Relaxed structures: Sn3Ge5S3Se5

In a sheet of Sn3Ge5S3Se5, every Sn atom was replaced by Pt or Pb. Each began in the structure of Sn3Ge5S3Se5, and the atoms and the in-plane lattice relaxed within its symmetry.

A sheet of Sn3Ge5S3Se5, relaxed in PBE (GPAW):
16
Lattice="9.0312 0 0 0 3.9278 0 0 0 21.5088" pbc="T T F"
Ge 2.768 0 6.515
Se 4.522 1.964 6.547
Ge 7.312 0 6.568
S 8.882 1.964 6.791
S 6.664 0 8.901
Se 2.396 0 9.034
Ge 5.08 1.964 9.059
Sn 0.45 1.964 9.338
Sn 4.124 0 12.129
Sn 8.642 0 12.222
Se 6.688 1.964 12.399
Se 2.173 1.964 12.478
S 4.586 0 14.72
Ge 6.158 1.964 14.907
Se 0.027 0 14.951
Ge 1.777 1.964 15.013

A sheet of Sn3Ge5S3Se5, relaxed in optB88-vdW (CP2K):
16
Lattice="9.1419 0 0 0 3.9753 0 0 0 21.5088" pbc="T T F"
Ge 2.82 0 6.45
Ge 7.476 0 6.473
Se 4.596 1.988 6.51
S 9.061 1.988 6.729
S 6.809 0 8.843
Se 2.442 0 9
Ge 5.206 1.988 9.037
Sn 0.485 1.988 9.322
Sn 4.111 0 12.115
Sn 8.677 0 12.256
Se 2.175 1.988 12.515
Se 6.73 1.988 12.465
S 4.582 0 14.755
Se 0.014 0 15.008
Ge 6.165 1.988 15.003
Ge 1.786 1.988 15.09

A sheet of Pt3Ge5S3Se5, relaxed in PBE (GPAW):
16
Lattice="8.7601 0 0 0 3.7523 0 0 0 21.3671" pbc="T T F"
Se 4.596 1.876 6.592
Ge 2.826 0 6.873
Ge 7.849 0 6.912
S 0.436 1.876 7.763
S 6.684 0 9.021
Ge 5.025 1.876 9.095
Se 2.69 0 9.629
Pt 0.959 1.876 10.096
Pt 7.86 0 10.992
Se 5.65 1.876 11.897
Pt 3.851 0 12.128
Se 2.2 1.876 12.256
Se 8.279 0 13.41
Ge 0.921 1.876 14.444
S 4.334 0 14.501
Ge 5.919 1.876 14.561

A sheet of Pt3Ge5S3Se5, relaxed in optB88-vdW (CP2K):
16
Lattice="8.7915 0 0 0 3.7856 0 0 0 21.3671" pbc="T T F"
Se 4.667 1.893 6.538
Ge 2.873 0 6.789
Ge 7.878 0 6.862
S 0.447 1.893 7.72
S 6.734 0 9.01
Ge 5.064 1.893 9.08
Se 2.67 0 9.606
Pt 0.934 1.893 10.092
Pt 7.914 0 11.009
Se 5.684 1.893 11.934
Pt 3.865 0 12.122
Se 2.205 1.893 12.262
Se 8.322 0 13.47
S 4.249 0 14.539
Ge 0.97 1.893 14.496
Ge 5.857 1.893 14.64

A sheet of Pb3Ge5S3Se5, relaxed in PBE (GPAW):
16
Lattice="9.0358 0 0 0 3.9973 0 0 0 21.4936" pbc="T T F"
Ge 2.865 0 6.439
Ge 7.437 0 6.379
Se 4.616 1.999 6.372
S 8.983 1.999 6.576
S 6.768 0 8.714
Ge 5.189 1.999 8.852
Se 2.578 0 8.964
Pb 0.533 1.999 9.223
Pb 4.08 0 12.188
Pb 8.582 0 12.344
Se 2.01 1.999 12.529
Se 6.517 1.999 12.477
S 4.473 0 14.893
Ge 6.025 1.999 15.009
Se 8.979 0 15.131
Ge 1.686 1.999 15.083

A sheet of Pb3Ge5S3Se5, relaxed in optB88-vdW (CP2K):
16
Lattice="9.0932 0 0 0 4.0502 0 0 0 21.4936" pbc="T T F"
Ge 7.513 0 6.326
Ge 2.866 0 6.4
Se 4.641 2.025 6.388
S 9.078 2.025 6.548
S 6.847 0 8.709
Ge 5.246 2.025 8.888
Se 2.565 0 8.95
Pb 0.516 2.025 9.243
Pb 4.088 0 12.123
Pb 8.614 0 12.345
Se 2.035 2.025 12.529
Se 6.556 2.025 12.498
S 4.468 0 14.879
Ge 1.723 2.025 15.124
Ge 6.036 2.025 15.061
Se 9.047 0 15.157

A sheet of Pb3Ge5S3Se5, held on the lattice of Sn3Ge5S3Se5, relaxed in PBE (GPAW):
16
Lattice="8.9961 0 0 0 3.9338 0 0 0 21.5088" pbc="T T F"
Ge 7.423 0 6.373
Se 4.605 1.967 6.371
Ge 2.839 0 6.451
S 8.983 1.967 6.588
S 6.76 0 8.714
Ge 5.166 1.967 8.855
Se 2.587 0 8.985
Pb 0.528 1.967 9.253
Pb 4.065 0 12.197
Pb 8.549 0 12.382
Se 6.472 1.967 12.531
Se 1.99 1.967 12.573
S 4.415 0 14.923
Ge 1.681 1.967 15.134
Ge 5.981 1.967 15.065
Se 8.919 0 15.178

A sheet of Pb3Ge5S3Se5, held on the lattice of Sn3Ge5S3Se5, relaxed in optB88-vdW (CP2K):
16
Lattice="9.1219 0 0 0 3.9796 0 0 0 21.5088" pbc="T T F"
Ge 7.561 0 6.326
Ge 2.889 0 6.409
Se 4.676 1.99 6.4
S 0.014 1.99 6.568
S 6.892 0 8.716
Ge 5.282 1.99 8.907
Se 2.595 0 8.967
Pb 0.536 1.99 9.275
Pb 4.083 0 12.135
Pb 8.622 0 12.374
Se 6.555 1.99 12.546
Se 2.024 1.99 12.569
S 4.453 0 14.907
Ge 6.031 1.99 15.111
Se 9.053 0 15.193
Ge 1.711 1.99 15.171
